Relaxed structures: Ca3SiO

Biaxial strain was applied to Ca3SiO in the (001) plane. Positive strain is tensile. The atoms and the rest of the lattice relaxed, so that the only stress is the imposed one.

Ca3SiO (Imma), relaxed in r2SCAN+D3(BJ) (our DFT code):
{"group": "Imma", "cell": {"a": 6.597, "b": 9.332, "c": 6.619}, "sites": [["Ca", "4e", 0, 0.25, 0.0337], ["Ca", "8g", 0.25, 0.0171, 0.75], ["O", "4a", 0, 0, 0], ["Si", "4e", 0, 0.25, 0.5006]]}

Ca3SiO (Imma), -2% biaxial strain in the (001) plane, relaxed in HSE06 (our DFT code):
{"group": "Imma", "cell": {"a": 6.512, "b": 9.212, "c": 6.735}, "sites": [["Ca", "4e", 0, 0.25, 0.0406], ["Ca", "8g", 0.25, 0.0199, 0.75], ["O", "4a", 0, 0, 0], ["Si", "4e", 0, 0.25, 0.4971]]}

Ca3SiO (Imma), -2% biaxial strain in the (001) plane, relaxed in PBEsol (our DFT code):
{"group": "Imma", "cell": {"a": 6.451, "b": 9.122, "c": 6.675}, "sites": [["Ca", "4e", 0, 0.25, 0.0395], ["Ca", "8g", 0.25, 0.0193, 0.75], ["O", "4a", 0, 0, 0], ["Si", "4e", 0, 0.25, 0.4971]]}

Ca3SiO (Imma), -2% biaxial strain in the (001) plane, relaxed in r2SCAN (our DFT code):
{"group": "Imma", "cell": {"a": 6.503, "b": 9.2, "c": 6.727}, "sites": [["Ca", "4e", 0, 0.25, 0.0403], ["Ca", "8g", 0.25, 0.0196, 0.75], ["O", "4a", 0, 0, 0], ["Si", "4e", 0, 0.25, 0.4972]]}

Ca3SiO (Imma), -2% biaxial strain in the (001) plane, relaxed in r2SCAN+D3(BJ) (our DFT code):
{"group": "Imma", "cell": {"a": 6.465, "b": 9.145, "c": 6.688}, "sites": [["Ca", "4e", 0, 0.25, 0.0394], ["Ca", "8g", 0.25, 0.0192, 0.75], ["O", "4a", 0, 0, 0], ["Si", "4e", 0, 0.25, 0.4971]]}

Ca3SiO (Imma), -1% biaxial strain in the (001) plane, relaxed in HSE06 (our DFT code):
{"group": "Imma", "cell": {"a": 6.579, "b": 9.306, "c": 6.7}, "sites": [["Ca", "4e", 0, 0.25, 0.0379], ["Ca", "8g", 0.25, 0.0189, 0.75], ["O", "4a", 0, 0, 0], ["Si", "4e", 0, 0.25, 0.499]]}

Ca3SiO (Imma), -1% biaxial strain in the (001) plane, relaxed in PBEsol (our DFT code):
{"group": "Imma", "cell": {"a": 6.517, "b": 9.215, "c": 6.637}, "sites": [["Ca", "4e", 0, 0.25, 0.0359], ["Ca", "8g", 0.25, 0.0178, 0.75], ["O", "4a", 0, 0, 0], ["Si", "4e", 0, 0.25, 0.4989]]}

Ca3SiO (Imma), -1% biaxial strain in the (001) plane, relaxed in r2SCAN (our DFT code):
{"group": "Imma", "cell": {"a": 6.57, "b": 9.293, "c": 6.691}, "sites": [["Ca", "4e", 0, 0.25, 0.0375], ["Ca", "8g", 0.25, 0.0186, 0.75], ["O", "4a", 0, 0, 0], ["Si", "4e", 0, 0.25, 0.499]]}

Ca3SiO (Imma), -1% biaxial strain in the (001) plane, relaxed in r2SCAN+D3(BJ) (our DFT code):
{"group": "Imma", "cell": {"a": 6.531, "b": 9.238, "c": 6.652}, "sites": [["Ca", "4e", 0, 0.25, 0.0361], ["Ca", "8g", 0.25, 0.0179, 0.75], ["O", "4a", 0, 0, 0], ["Si", "4e", 0, 0.25, 0.4989]]}

Ca3SiO (Imma), +1% biaxial strain in the (001) plane, relaxed in HSE06 (our DFT code):
{"group": "Imma", "cell": {"a": 6.712, "b": 9.494, "c": 6.638}, "sites": [["Ca", "4e", 0, 0.25, 0.0352], ["Ca", "8g", 0.25, 0.0183, 0.75], ["O", "4a", 0, 0, 0], ["Si", "4e", 0, 0.25, 0.5025]]}

Ca3SiO (Imma), +1% biaxial strain in the (001) plane, relaxed in PBEsol (our DFT code):
{"group": "Imma", "cell": {"a": 6.649, "b": 9.401, "c": 6.571}, "sites": [["Ca", "4e", 0, 0.25, 0.0333], ["Ca", "8g", 0.25, 0.0172, 0.75], ["O", "4a", 0, 0, 0], ["Si", "4e", 0, 0.25, 0.5024]]}

Ca3SiO (Imma), +1% biaxial strain in the (001) plane, relaxed in r2SCAN (our DFT code):
{"group": "Imma", "cell": {"a": 6.702, "b": 9.481, "c": 6.628}, "sites": [["Ca", "4e", 0, 0.25, 0.0347], ["Ca", "8g", 0.25, 0.018, 0.75], ["O", "4a", 0, 0, 0], ["Si", "4e", 0, 0.25, 0.5025]]}

Ca3SiO (Imma), +1% biaxial strain in the (001) plane, relaxed in r2SCAN+D3(BJ) (our DFT code):
{"group": "Imma", "cell": {"a": 6.663, "b": 9.425, "c": 6.589}, "sites": [["Ca", "4e", 0, 0.25, 0.0325], ["Ca", "8g", 0.25, 0.0169, 0.75], ["O", "4a", 0, 0, 0], ["Si", "4e", 0, 0.25, 0.5022]]}

Ca3SiO (Imma), +2% biaxial strain in the (001) plane, relaxed in HSE06 (our DFT code):
{"group": "Imma", "cell": {"a": 6.778, "b": 9.588, "c": 6.611}, "sites": [["Ca", "4e", 0, 0.25, 0.0356], ["Ca", "8g", 0.25, 0.0189, 0.75], ["O", "4a", 0, 0, 0], ["Si", "4e", 0, 0.25, 0.5044]]}

Ca3SiO (Imma), +2% biaxial strain in the (001) plane, relaxed in PBEsol (our DFT code):
{"group": "Imma", "cell": {"a": 6.715, "b": 9.494, "c": 6.543}, "sites": [["Ca", "4e", 0, 0.25, 0.0335], ["Ca", "8g", 0.25, 0.0178, 0.75], ["O", "4a", 0, 0, 0], ["Si", "4e", 0, 0.25, 0.5042]]}

Ca3SiO (Imma), +2% biaxial strain in the (001) plane, relaxed in r2SCAN (our DFT code):
{"group": "Imma", "cell": {"a": 6.769, "b": 9.575, "c": 6.601}, "sites": [["Ca", "4e", 0, 0.25, 0.0351], ["Ca", "8g", 0.25, 0.0187, 0.75], ["O", "4a", 0, 0, 0], ["Si", "4e", 0, 0.25, 0.5044]]}

Ca3SiO (Imma), +2% biaxial strain in the (001) plane, relaxed in optPBE-vdW (VASP):
{"group": "Imma", "cell": {"a": 6.799, "b": 9.62, "c": 6.637}, "sites": [["Ca", "4e", 0, 0.25, 0.0441], ["Ca", "8g", 0.25, 0.0236, 0.75], ["O", "4a", 0, 0, 0], ["Si", "4e", 0, 0.25, 0.5058]]}

Ca3SiO (Imma), +2% biaxial strain in the (001) plane, relaxed in r2SCAN+D3(BJ) (our DFT code):
{"group": "Imma", "cell": {"a": 6.729, "b": 9.518, "c": 6.561}, "sites": [["Ca", "4e", 0, 0.25, 0.0326], ["Ca", "8g", 0.25, 0.0173, 0.75], ["O", "4a", 0, 0, 0], ["Si", "4e", 0, 0.25, 0.5039]]}

Ca3SiO (Imma), +2% biaxial strain in the (001) plane, other dimensions held, relaxed in HSE06 (our DFT code):
{"group": "Imma", "cell": {"a": 6.778, "b": 9.588, "c": 6.668}, "sites": [["Ca", "4e", 0, 0.25, 0.0374], ["Ca", "8g", 0.25, 0.0196, 0.75], ["O", "4a", 0, 0, 0], ["Si", "4e", 0, 0.25, 0.5036]]}

Ca3SiO (Imma), +2% biaxial strain in the (001) plane, other dimensions held, relaxed in PBEsol (our DFT code):
{"group": "Imma", "cell": {"a": 6.715, "b": 9.494, "c": 6.602}, "sites": [["Ca", "4e", 0, 0.25, 0.0362], ["Ca", "8g", 0.25, 0.019, 0.75], ["O", "4a", 0, 0, 0], ["Si", "4e", 0, 0.25, 0.5036]]}

Ca3SiO (Imma), +2% biaxial strain in the (001) plane, other dimensions held, relaxed in r2SCAN (our DFT code):
{"group": "Imma", "cell": {"a": 6.769, "b": 9.575, "c": 6.658}, "sites": [["Ca", "4e", 0, 0.25, 0.0372], ["Ca", "8g", 0.25, 0.0196, 0.75], ["O", "4a", 0, 0, 0], ["Si", "4e", 0, 0.25, 0.5036]]}

Ca3SiO (Imma), +2% biaxial strain in the (001) plane, other dimensions held, relaxed in r2SCAN+D3(BJ) (our DFT code):
{"group": "Imma", "cell": {"a": 6.729, "b": 9.518, "c": 6.619}, "sites": [["Ca", "4e", 0, 0.25, 0.0347], ["Ca", "8g", 0.25, 0.0182, 0.75], ["O", "4a", 0, 0, 0], ["Si", "4e", 0, 0.25, 0.5032]]}
